Relaxed structures: Hf4VC5

The outermost plane of C on both faces of a (001) film of Hf4VC5 was replaced by B, Si or Ge. The film has 10 atoms in its cell. They relaxed, at the in-plane lattice that an earlier step gave it.

A (001) film of Hf4VC5, about 11 Å thick ({100} on the underlying cubic axes), relaxed in PBEsol (Quantum ESPRESSO):
10
Lattice="3.2103 0 0 0 3.2103 0 0 0 21.9473" pbc="T T F"
C 0 0 6.475
Hf 1.605 1.605 6.593
Hf 0 0 8.825
C 1.605 1.605 8.823
C 0 0 10.974
V 1.605 1.605 10.974
Hf 0 0 13.123
C 1.605 1.605 13.124
Hf 1.605 1.605 15.354
C 0 0 15.472

A (001) film of Hf4VC5, about 11 Å thick ({100} on the underlying cubic axes), relaxed in r2SCAN (our DFT code):
10
Lattice="3.2103 0 0 0 3.2103 0 0 0 21.9473" pbc="T T F"
C 0 0 6.442
Hf 1.605 1.605 6.554
Hf 0 0 8.814
C 1.605 1.605 8.802
C 0 0 10.974
V 1.605 1.605 10.974
Hf 0 0 13.133
C 1.605 1.605 13.145
Hf 1.605 1.605 15.393
C 0 0 15.505

A (001) film of Hf4VC5, about 11 Å thick ({100} on the underlying cubic axes), relaxed in mBEEF (VASP):
10
Lattice="3.2103 0 0 0 3.2103 0 0 0 21.9473" pbc="T T F"
C 0 0 6.48
Hf 1.605 1.605 6.6
Hf 0 0 8.825
C 1.605 1.605 8.815
C 0 0 10.974
V 1.605 1.605 10.974
Hf 0 0 13.122
C 1.605 1.605 13.132
Hf 1.605 1.605 15.347
C 0 0 15.467

A (001) film of Hf4VC5, about 11 Å thick ({100} on the underlying cubic axes), with B for the outermost C, relaxed in PBEsol (Quantum ESPRESSO):
10
Lattice="3.2103 0 0 0 3.2103 0 0 0 21.9928" pbc="T T F"
B 0 0 6.418
Hf 1.605 1.605 6.579
Hf 0 0 8.857
C 1.605 1.605 8.876
C 0 0 10.996
V 1.605 1.605 10.996
Hf 0 0 13.136
C 1.605 1.605 13.117
Hf 1.605 1.605 15.414
B 0 0 15.574

A (001) film of Hf4VC5, about 11 Å thick ({100} on the underlying cubic axes), with B for the outermost C, relaxed in r2SCAN (our DFT code):
10
Lattice="3.2103 0 0 0 3.2103 0 0 0 21.9928" pbc="T T F"
B 0 0 6.399
Hf 1.605 1.605 6.539
Hf 0 0 8.843
C 1.605 1.605 8.868
C 0 0 10.996
V 1.605 1.605 10.996
C 1.605 1.605 13.125
Hf 0 0 13.15
Hf 1.605 1.605 15.454
B 0 0 15.594

A (001) film of Hf4VC5, about 11 Å thick ({100} on the underlying cubic axes), with B for the outermost C, relaxed in mBEEF (VASP):
10
Lattice="3.2103 0 0 0 3.2103 0 0 0 21.9928" pbc="T T F"
B 0 0 6.424
Hf 1.605 1.605 6.578
Hf 0 0 8.856
C 1.605 1.605 8.871
C 0 0 10.996
V 1.605 1.605 10.996
Hf 0 0 13.137
C 1.605 1.605 13.122
Hf 1.605 1.605 15.415
B 0 0 15.569

A (001) film of Hf4VC5, about 11 Å thick ({100} on the underlying cubic axes), with Si for the outermost C, relaxed in PBEsol (Quantum ESPRESSO):
10
Lattice="3.2103 0 0 0 3.2103 0 0 0 21.9928" pbc="T T F"
Si 0 0 5.193
Hf 1.605 1.605 6.614
C 1.605 1.605 8.806
Hf 0 0 8.904
C 0 0 10.996
V 1.605 1.605 10.996
Hf 0 0 13.089
C 1.605 1.605 13.187
Hf 1.605 1.605 15.378
Si 0 0 16.8

A (001) film of Hf4VC5, about 11 Å thick ({100} on the underlying cubic axes), with Si for the outermost C, relaxed in r2SCAN (our DFT code):
10
Lattice="3.2103 0 0 0 3.2103 0 0 0 21.9928" pbc="T T F"
Si 0 0 5.142
Hf 1.605 1.605 6.576
C 1.605 1.605 8.771
Hf 0 0 8.899
C 0 0 10.996
V 1.605 1.605 10.996
Hf 0 0 13.094
C 1.605 1.605 13.222
Hf 1.605 1.605 15.417
Si 0 0 16.851

A (001) film of Hf4VC5, about 11 Å thick ({100} on the underlying cubic axes), with Si for the outermost C, relaxed in mBEEF (VASP):
10
Lattice="3.2103 0 0 0 3.2103 0 0 0 21.9928" pbc="T T F"
Si 0 0 5.237
Hf 1.605 1.605 6.623
C 1.605 1.605 8.79
Hf 0 0 8.912
C 0 0 10.996
V 1.605 1.605 10.996
Hf 0 0 13.081
C 1.605 1.605 13.203
Hf 1.605 1.605 15.37
Si 0 0 16.756

A (001) film of Hf4VC5, about 11 Å thick ({100} on the underlying cubic axes), with Ge for the outermost C, relaxed in PBEsol (Quantum ESPRESSO):
10
Lattice="3.2103 0 0 0 3.2103 0 0 0 21.9928" pbc="T T F"
Ge 0 0 5.056
Hf 1.605 1.605 6.609
C 1.605 1.605 8.802
Hf 0 0 8.905
C 0 0 10.996
V 1.605 1.605 10.996
Hf 0 0 13.088
C 1.605 1.605 13.191
Hf 1.605 1.605 15.384
Ge 0 0 16.937

A (001) film of Hf4VC5, about 11 Å thick ({100} on the underlying cubic axes), with Ge for the outermost C, relaxed in r2SCAN (our DFT code):
10
Lattice="3.2103 0 0 0 3.2103 0 0 0 21.9928" pbc="T T F"
Ge 0 0 5.001
Hf 1.605 1.605 6.572
C 1.605 1.605 8.768
Hf 0 0 8.9
C 0 0 10.996
V 1.605 1.605 10.996
Hf 0 0 13.092
C 1.605 1.605 13.225
Hf 1.605 1.605 15.421
Ge 0 0 16.992

A (001) film of Hf4VC5, about 11 Å thick ({100} on the underlying cubic axes), with Ge for the outermost C, relaxed in mBEEF (VASP):
10
Lattice="3.2103 0 0 0 3.2103 0 0 0 21.9928" pbc="T T F"
Ge 0 0 5.241
Hf 1.605 1.605 6.685
C 1.605 1.605 8.828
Hf 0 0 8.923
C 0 0 10.996
V 1.605 1.605 10.996
Hf 0 0 13.07
C 1.605 1.605 13.165
Hf 1.605 1.605 15.307
Ge 0 0 16.752
